Crystal record: Cu4Cd4AsP3 (P-43m)

This crystal was derived from LiZnAs (F-43m) by replacing 75% of the As by P in an ordered pattern, then replacing Li by Cu, then replacing Zn by Cd.

Structure relaxed by PBE in a DFT program. Relaxed separately: the machine-learned potential MACE-MPA-0 and r2SCAN.

Computing times, on virtual CPUs of a shared Intel Xeon (Granite Rapids) server
Method | k-points | One run
PBE | 5×5×5 | 55 s on 1 CPU
r2SCAN | 5×5×5 | 53 s on 1 CPU
HSEsol | 3×3×3 | 2.5 min on 2 CPUs
MACE-MPA-0 | n/a | under 1 s on 1 CPU
One run is the wall time to compute the 12-atom cell from scratch, at fixed geometry with those k-points, plus any analysis of its bands, orbitals and charges, which differs between methods.

A machine-learned potential finds that this structure, once disturbed, distorts and gains at least 91 meV per atom. The density of states is a broadened average over interpolated bands, and can be 20% or more from the value at the Fermi level itself. The formation energy's elemental references include orthorhombic P.

The crystal is cubic (P-43m). Its primitive cell in fractional coordinates:
a, b, c = 6.079, 6.079, 6.079 Å; α, β, γ = 90°, 90°, 90°
Cu 0.7648 0.2648 0.2352
Cu 0.7648 0.7352 0.7648
Cu 0.2352 0.7352 0.2352
Cu 0.2352 0.2648 0.7648
Cd 0.2492 0.7492 0.7508
Cd 0.2492 0.2508 0.2492
Cd 0.7508 0.2508 0.7508
Cd 0.7508 0.7492 0.2492
P 0 0 0
P 0 0.5 0.5
P 0.5 0.5 0
As 0.5 0 0.5

Method | Formation energy (eV/atom) | Volume per atom (Å³) | Density of states within 0.4 eV of E_F (states/eV per atom)
PBE | 0.080 | 18.72 | 0.10
MACE-MPA-0 | 0.091 | 18.82 | n/a
r2SCAN | 0.036 | 18.27 | 0.05

It has no band gap in PBE.

At 0 K, MACE-MPA-0 finds a vibration that is very soft or unstable. In PBE it is unstable against its elements.